Relaxed structures: ZrN

Films of ZrN with (001) faces were cut to different thicknesses. Each has the bulk's composition, and bare surfaces. The in-plane lattice was held at the bulk's, and all atoms relaxed.

The (001) surface of ZrN (Fm-3m), 6.8 Å film, relaxed in r2SCAN (VASP):
6
Lattice="3.2439 0 0 0 3.2439 0 0 0 17.5544" pbc="T T F"
N 0 0 6.405
Zr 1.622 1.622 6.618
Zr 0 0 8.777
N 1.622 1.622 8.777
Zr 1.622 1.622 10.937
N 0 0 11.149

The (001) surface of ZrN (Fm-3m), 11.4 Å film, relaxed in r2SCAN (VASP):
10
Lattice="3.2439 0 0 0 3.2439 0 0 0 22.1089" pbc="T T F"
N 0 0 6.408
Zr 1.622 1.622 6.587
Zr 0 0 8.758
N 1.622 1.622 8.767
N 0 0 11.054
Zr 1.622 1.622 11.054
N 1.622 1.622 13.342
Zr 0 0 13.351
Zr 1.622 1.622 15.522
N 0 0 15.701

The (001) surface of ZrN (Fm-3m), 15.9 Å film, relaxed in r2SCAN (VASP):
14
Lattice="3.2439 0 0 0 3.2439 0 0 0 26.6633" pbc="T T F"
N 0 0 6.414
Zr 1.622 1.622 6.578
N 1.622 1.622 8.731
Zr 0 0 8.776
Zr 1.622 1.622 11.027
N 0 0 11.068
Zr 0 0 13.332
N 1.622 1.622 13.332
N 0 0 15.596
Zr 1.622 1.622 15.636
Zr 0 0 17.887
N 1.622 1.622 17.932
Zr 1.622 1.622 20.085
N 0 0 20.249

The (001) surface of ZrN (Fm-3m), 20.5 Å film, relaxed in r2SCAN (VASP):
18
Lattice="3.2439 0 0 0 3.2439 0 0 0 31.2177" pbc="T T F"
N 0 0 6.394
Zr 1.622 1.622 6.557
N 1.622 1.622 8.7
Zr 0 0 8.761
Zr 1.622 1.622 10.998
N 0 0 11.058
Zr 0 0 13.325
N 1.622 1.622 13.299
N 0 0 15.609
Zr 1.622 1.622 15.609
Zr 0 0 17.893
N 1.622 1.622 17.919
N 0 0 20.16
Zr 1.622 1.622 20.22
Zr 0 0 22.456
N 1.622 1.622 22.518
Zr 1.622 1.622 24.661
N 0 0 24.824
